Relaxed structures: VRu4Ge3

One point defect at a time was put into VRu4Ge3: Ru vacancy; V-on-Ru antisite. The perfect cell has 32 atoms. Its lattice was held, and the atoms relaxed.

VRu4Ge3 (I4/mmm), spin-polarized, relaxed in r2SCAN+rVV10:
{"group": "I4/mmm", "cell": {"a": 4.227, "c": 12.016}, "sites": [["Ge", "2b", 0, 0, 0.5], ["Ge", "4e", 0, 0, 0.2467], ["Ru", "8g", 0, 0.5, 0.1256], ["V", "2a", 0, 0, 0]]}

A neutral Ru vacancy in VRu4Ge3 (I4/mmm), 32-atom cell, spin-polarized, relaxed in r2SCAN:
31
Lattice="-4.2389 4.2389 0 -4.2389 -4.2389 0 0 -4.2389 12.0469" pbc="T T T"
Ru -4.239 -2.119 1.505
Ru -6.358 0 1.543
Ru -2.119 0 1.516
Ru -4.239 2.119 1.505
Ge -4.239 -4.239 2.991
Ge -4.239 0 2.991
Ge -6.358 -2.095 3.068
Ge -2.119 -2.144 3.068
Ru -4.239 -2.119 4.502
Ru -2.119 0 4.527
Ru -4.239 2.119 4.502
Ru -6.358 0 4.617
Ge -4.306 -4.239 6.057
V -6.358 -2.193 6.117
V -2.119 -2.046 6.117
Ge -4.172 0 6.057
Ru -4.239 -6.358 7.475
Ru -2.119 -4.239 7.535
Ru -4.239 -2.119 7.475
Ge -6.358 -2.349 8.868
Ge -2.119 -1.889 8.868
Ge -4.181 -4.239 9.093
Ge -4.296 0 9.093
Ru -4.239 -6.358 10.502
Ru -2.119 -4.239 10.538
Ru -4.239 -2.119 10.502
Ru -6.358 -4.239 10.561
Ge -2.119 -6.331 12.019
V -8.466 -4.239 12.045
V -4.25 -4.239 12.045
Ge -2.119 -2.147 12.019

A neutral Ru vacancy in VRu4Ge3 (I4/mmm), 32-atom cell, spin-polarized, relaxed in PBEsol:
31
Lattice="-4.2242 4.2242 0 -4.2242 -4.2242 0 0 -4.2242 11.9932" pbc="T T T"
Ru -4.224 -2.112 1.485
Ru -6.336 0 1.52
Ru -2.112 0 1.495
Ru -4.224 2.112 1.485
Ge -4.22 -4.224 2.985
Ge -4.229 0 2.985
Ge -6.336 -2.085 3.052
Ge -2.112 -2.139 3.052
Ru -4.224 -2.112 4.484
Ru -2.112 0 4.497
Ru -4.224 2.112 4.484
Ru -6.336 0 4.597
Ge -4.296 -4.224 6.03
Ge -4.152 0 6.03
V -6.336 -2.199 6.097
V -2.112 -2.026 6.097
Ru -4.224 -6.336 7.449
Ru -4.224 -2.112 7.449
Ru -2.112 -4.224 7.498
Ge -6.336 -2.311 8.844
Ge -2.112 -1.914 8.844
Ge -4.191 -4.224 9.033
Ge -4.257 0 9.033
Ru -4.224 -6.336 10.467
Ru -6.336 -4.224 10.528
Ru -2.112 -4.224 10.486
Ru -4.224 -2.112 10.467
Ge -2.112 -6.313 11.968
V -8.445 -4.224 11.987
V -4.227 -4.224 11.987
Ge -2.112 -2.136 11.968

A neutral Ru vacancy in VRu4Ge3 (I4/mmm), 32-atom cell, spin-polarized, relaxed in r2SCAN+rVV10:
31
Lattice="-4.227 4.227 0 -4.227 -4.227 0 0 -4.227 12.0157" pbc="T T T"
Ru -4.227 -2.114 1.501
Ru -6.341 0 1.536
Ru -2.114 0 1.511
Ru -4.227 2.114 1.501
Ge -4.225 -4.227 2.985
Ge -4.229 0 2.985
Ge -6.341 -2.089 3.058
Ge -2.114 -2.138 3.058
Ru -4.227 -2.114 4.492
Ru -2.114 0 4.513
Ru -4.227 2.114 4.492
Ru -6.341 0 4.604
Ge -4.296 -4.227 6.043
Ge -4.158 0 6.043
V -6.341 -2.188 6.101
V -2.114 -2.039 6.101
Ru -4.227 -6.341 7.459
Ru -2.114 -4.227 7.515
Ru -4.227 -2.114 7.459
Ge -6.341 -2.335 8.85
Ge -2.114 -1.892 8.85
Ge -4.179 -4.227 9.063
Ge -4.275 0 9.063
Ru -4.227 -6.341 10.476
Ru -6.341 -4.227 10.535
Ru -2.114 -4.227 10.506
Ru -4.227 -2.114 10.476
Ge -2.114 -6.314 11.988
V -8.446 -4.227 12.013
V -4.235 -4.227 12.013
Ge -2.114 -2.14 11.988

A neutral V-on-Ru antisite in VRu4Ge3 (I4/mmm), 32-atom cell, spin-polarized, relaxed in r2SCAN (doubtful):
32
Lattice="-4.2389 4.2389 0 -4.2389 -4.2389 0 0 -4.2389 12.0469" pbc="T T T"
Ge -2.119 -2.116 0.003
Ge -2.119 2.116 0.003
Ru -4.239 -2.119 1.495
Ru -6.358 0 1.517
Ru -2.119 0 1.509
Ru -4.239 2.119 1.495
Ge -4.239 -4.239 2.98
Ge -4.239 0 2.98
Ge -6.358 -2.094 3.073
Ge -2.119 -2.145 3.073
Ru -4.239 -2.119 4.499
Ru -6.358 0 4.529
Ru -2.119 0 4.518
Ru -4.239 2.119 4.499
Ge -4.232 -4.239 6.006
Ge -4.246 0 6.006
V -6.358 -2.22 6.111
V -2.119 -2.019 6.111
Ru -4.239 -6.358 7.477
Ru -2.119 -4.239 7.507
Ru -4.239 -2.119 7.477
V -6.358 -4.239 7.581
Ge -6.358 -2.12 8.988
Ge -2.119 -2.118 8.988
Ge -4.243 -4.239 9.064
Ge -4.235 0 9.064
Ru -4.239 -6.358 10.518
Ru -2.119 -4.239 10.504
Ru -4.239 -2.119 10.518
Ru -6.358 -4.239 10.58
V -8.471 -4.239 12.039
V -4.245 -4.239 12.039

A neutral V-on-Ru antisite in VRu4Ge3 (I4/mmm), 32-atom cell, spin-polarized, relaxed in PBEsol:
32
Lattice="-4.2242 4.2242 0 -4.2242 -4.2242 0 0 -4.2242 11.9932" pbc="T T T"
Ge -2.112 -2.102 0.001
Ge -2.112 2.102 0.001
Ru -4.224 -2.112 1.474
Ru -6.336 0 1.496
Ru -2.112 0 1.49
Ru -4.224 2.112 1.474
Ge -4.225 -4.224 2.974
Ge -4.224 0 2.974
Ge -6.336 -2.083 3.058
Ge -2.112 -2.141 3.058
Ru -4.224 -2.112 4.477
Ru -6.336 0 4.513
Ru -2.112 0 4.491
Ru -4.224 2.112 4.477
Ge -4.216 -4.224 5.977
Ge -4.233 0 5.977
V -6.336 -2.237 6.097
V -2.112 -1.987 6.097
Ru -4.224 -6.336 7.45
V -6.336 -4.224 7.548
Ru -2.112 -4.224 7.475
Ru -4.224 -2.112 7.45
Ge -6.336 -2.11 8.95
Ge -2.112 -2.114 8.95
Ge -4.228 -4.224 9.013
Ge -4.22 0 9.013
Ru -4.224 -6.336 10.481
Ru -6.336 -4.224 10.537
Ru -2.112 -4.224 10.466
Ru -4.224 -2.112 10.481
V -8.433 -4.224 11.985
V -4.24 -4.224 11.985

A neutral V-on-Ru antisite in VRu4Ge3 (I4/mmm), 32-atom cell, spin-polarized, relaxed in r2SCAN+rVV10:
32
Lattice="-4.227 4.227 0 -4.227 -4.227 0 0 -4.227 12.0157" pbc="T T T"
Ge -2.114 -2.109 0.002
Ge -2.114 2.109 0.002
Ru -4.227 -2.114 1.492
Ru -6.341 0 1.513
Ru -2.114 0 1.504
Ru -4.227 2.114 1.492
Ge -4.226 -4.227 2.974
Ge -4.228 0 2.974
Ge -6.341 -2.088 3.062
Ge -2.114 -2.139 3.062
Ru -4.227 -2.114 4.487
Ru -6.341 0 4.518
Ru -2.114 0 4.502
Ru -4.227 2.114 4.487
Ge -4.222 -4.227 5.992
Ge -4.232 0 5.992
V -6.341 -2.216 6.094
V -2.114 -2.011 6.094
Ru -4.227 -6.341 7.46
Ru -2.114 -4.227 7.488
Ru -4.227 -2.114 7.46
V -6.341 -4.227 7.561
Ge -4.233 -4.227 9.038
Ge -6.341 -2.115 8.966
Ge -2.114 -2.112 8.966
Ge -4.221 0 9.038
Ru -4.227 -6.341 10.492
Ru -2.114 -4.227 10.476
Ru -4.227 -2.114 10.492
Ru -6.341 -4.227 10.552
V -8.448 -4.227 12.008
V -4.233 -4.227 12.008
